Crystal record: Ge2SbGaTe5 (P3m1)

The starting structure is that of Ge2Sb2Te5 (P-3m1), with 1/2 of the Sb replaced by Ga in one ordered arrangement.

Method
rVV10: plane-wave DFT, gave the structure
r2SCAN+rVV10: meta-GGA DFT, at the rVV10 geometry

Computing times, on virtual CPUs of a shared Intel Xeon (Granite Rapids) server
Method | k-points | One run
rVV10 | 9×9×2 | 3.5 min on 1 CPU
r2SCAN+rVV10 | 9×9×2 | 79 s on 1 CPU
One run is the wall time to compute the 9-atom cell from scratch, at fixed geometry with those k-points, plus any analysis of its bands, orbitals and charges, which differs between methods.

The density of states is a broadened average over interpolated bands, and can be 20% or more from the value at the Fermi level itself. The geometry comes from the rVV10 functional, which tends to make lattice constants too large, by up to about 3%.

Structure
{"space_group": "P3m1 (No. 156)", "abc_angstrom": [4.272, 4.272, 17.068], "angles": [90, 90, 120], "sites": [["Ga", "1a", 0, 0, 0.3274], ["Ge", "1b", 0.3333, 0.6667, 0.9014], ["Ge", "1c", 0.6667, 0.3333, 0.1116], ["Sb", "1a", 0, 0, 0.6753], ["Te", "1a", 0, 0, 0.0021], ["Te", "1c", 0.6667, 0.3333, 0.7968], ["Te", "1b", 0.3333, 0.6667, 0.2076], ["Te", "1b", 0.3333, 0.6667, 0.5712], ["Te", "1c", 0.6667, 0.3333, 0.4067]]}

Properties
Formation energy (eV/atom): rVV10 gives −0.114
Volume per atom (Å³): rVV10 gives 29.97
Density of states within 0.4 eV of E_F (states/eV per atom): rVV10 gives 0.40, r2SCAN+rVV10 gives 0.34

It has no band gap in rVV10, and the states at the Fermi level are mainly Te p.